ScMoSi2 (P4/mmm)

ScMoSi2 was built from ScVSi2 (Pmm2; itself made from TiSi by substitution) by replacing V by Mo.

Structure relaxed by PBE in the program GPAW. Relaxed separately: the machine-learned potential PET-OMat-S.

Computing times, on virtual CPUs of a shared server
Method | k-points | One run
PBE (GPAW) | 9×5×9 | 4.3 min on 2 CPUs
PET-OMat-S | n/a | under 1 s on 1 CPU
One run is the wall time to compute the 8-atom cell from scratch, at fixed geometry with those k-points, plus any analysis of its bands, orbitals and charges, which differs between methods.

A machine-learned potential finds that this structure, once disturbed, distorts and gains at least 213 meV per atom. The density of states is a broadened average over interpolated bands, and can be 20% or more from the value at the Fermi level itself.

Property | PBE | PET-OMat-S
Formation energy (eV/atom) | −0.363 | −0.364
Volume per atom (Å³) | 16.10 | 16.11
Density of states within 0.4 eV of E_F (states/eV per atom) | 0.82 | n/a

It has no band gap in PBE, and the states at the Fermi level are mainly Mo d and Sc d.

At 0 K, PET-OMat-S finds it unstable against strain.

data_ScMoSi2
_symmetry_space_group_name_H-M 'P4/mmm'
_symmetry_Int_Tables_number 123
_cell_length_a 3.183
_cell_length_b 3.183
_cell_length_c 6.359
_cell_angle_alpha 90
_cell_angle_beta 90
_cell_angle_gamma 90
loop_
_atom_site_label
_atom_site_fract_x
_atom_site_fract_y
_atom_site_fract_z
Si1 0 0 0.2038
Sc1 0.5 0.5 0.5
Mo1 0.5 0.5 0